Relaxed structures: AlP

A uniaxial stress strained AlP along [111]. Positive strain is tensile. The atoms and the rest of the lattice relaxed, so that the only stress is the imposed one.

AlP (F-43m), +1.2% uniaxial strain along [111], relaxed in r2SCAN (our DFT code):
{"group": "R3m", "cell": {"a": 3.865, "c": 9.603}, "sites": [["Al", "3a", 0, 0, 0.0006], ["P", "3a", 0, 0, 0.2494]]}

AlP (F-43m), +1.2% uniaxial strain along [111], relaxed in PBEsol (VASP):
{"group": "R3m", "cell": {"a": 3.859, "c": 9.59}, "sites": [["Al", "3a", 0, 0, 0.9993], ["P", "3a", 0, 0, 0.7507]]}

AlP (F-43m), +1.2% uniaxial strain along [111], relaxed in LDA (our DFT code):
{"group": "R3m", "cell": {"a": 3.832, "c": 9.525}, "sites": [["Al", "3a", 0, 0, 0.9993], ["P", "3a", 0, 0, 0.7507]]}

AlP (F-43m), +1.2% uniaxial strain along [111], relaxed in r2SCAN+D3(BJ)-ATM (our DFT code):
{"group": "R3m", "cell": {"a": 3.852, "c": 9.572}, "sites": [["Al", "3a", 0, 0, 0.9993], ["P", "3a", 0, 0, 0.7507]]}

AlP (F-43m), +2.4% uniaxial strain along [111], relaxed in r2SCAN (our DFT code):
{"group": "R3m", "cell": {"a": 3.856, "c": 9.717}, "sites": [["Al", "3a", 0, 0, 0.0012], ["P", "3a", 0, 0, 0.2488]]}

AlP (F-43m), +2.4% uniaxial strain along [111], relaxed in PBEsol (VASP):
{"group": "R3m", "cell": {"a": 3.849, "c": 9.704}, "sites": [["Al", "3a", 0, 0, 0.0013], ["P", "3a", 0, 0, 0.2487]]}

AlP (F-43m), +2.4% uniaxial strain along [111], relaxed in LDA (our DFT code):
{"group": "R3m", "cell": {"a": 3.823, "c": 9.638}, "sites": [["Al", "3a", 0, 0, 0.9986], ["P", "3a", 0, 0, 0.7514]]}

AlP (F-43m), +2.4% uniaxial strain along [111], relaxed in r2SCAN+D3(BJ)-ATM (our DFT code):
{"group": "R3m", "cell": {"a": 3.843, "c": 9.685}, "sites": [["Al", "3a", 0, 0, 0.9987], ["P", "3a", 0, 0, 0.7513]]}

AlP (F-43m), +3.6% uniaxial strain along [111], relaxed in r2SCAN (our DFT code):
{"group": "R3m", "cell": {"a": 3.848, "c": 9.831}, "sites": [["Al", "3a", 0, 0, 0.0017], ["P", "3a", 0, 0, 0.2483]]}

AlP (F-43m), +3.6% uniaxial strain along [111], relaxed in PBEsol (VASP):
{"group": "R3m", "cell": {"a": 3.84, "c": 9.817}, "sites": [["Al", "3a", 0, 0, 0.9981], ["P", "3a", 0, 0, 0.7519]]}

AlP (F-43m), +3.6% uniaxial strain along [111], relaxed in LDA (our DFT code):
{"group": "R3m", "cell": {"a": 3.814, "c": 9.751}, "sites": [["Al", "3a", 0, 0, 0.0019], ["P", "3a", 0, 0, 0.2481]]}

AlP (F-43m), +3.6% uniaxial strain along [111], relaxed in r2SCAN+D3(BJ)-ATM (our DFT code):
{"group": "R3m", "cell": {"a": 3.835, "c": 9.799}, "sites": [["Al", "3a", 0, 0, 0.9982], ["P", "3a", 0, 0, 0.7518]]}

AlP (F-43m), +3.6% uniaxial strain along [111], other dimensions held, relaxed in r2SCAN (our DFT code):
{"group": "R3m", "cell": {"a": 3.874, "c": 9.831}, "sites": [["Al", "3a", 0, 0, 0.9986], ["P", "3a", 0, 0, 0.7514]]}

AlP (F-43m), +3.6% uniaxial strain along [111], other dimensions held, relaxed in PBEsol (VASP):
{"group": "R3m", "cell": {"a": 3.869, "c": 9.817}, "sites": [["Al", "3a", 0, 0, 0.0015], ["P", "3a", 0, 0, 0.2485]]}

AlP (F-43m), +3.6% uniaxial strain along [111], other dimensions held, relaxed in LDA (our DFT code):
{"group": "R3m", "cell": {"a": 3.842, "c": 9.751}, "sites": [["Al", "3a", 0, 0, 0.9985], ["P", "3a", 0, 0, 0.7515]]}

AlP (F-43m), +3.6% uniaxial strain along [111], other dimensions held, relaxed in r2SCAN+D3(BJ)-ATM (our DFT code):
{"group": "R3m", "cell": {"a": 3.861, "c": 9.799}, "sites": [["Al", "3a", 0, 0, 0.9986], ["P", "3a", 0, 0, 0.7514]]}
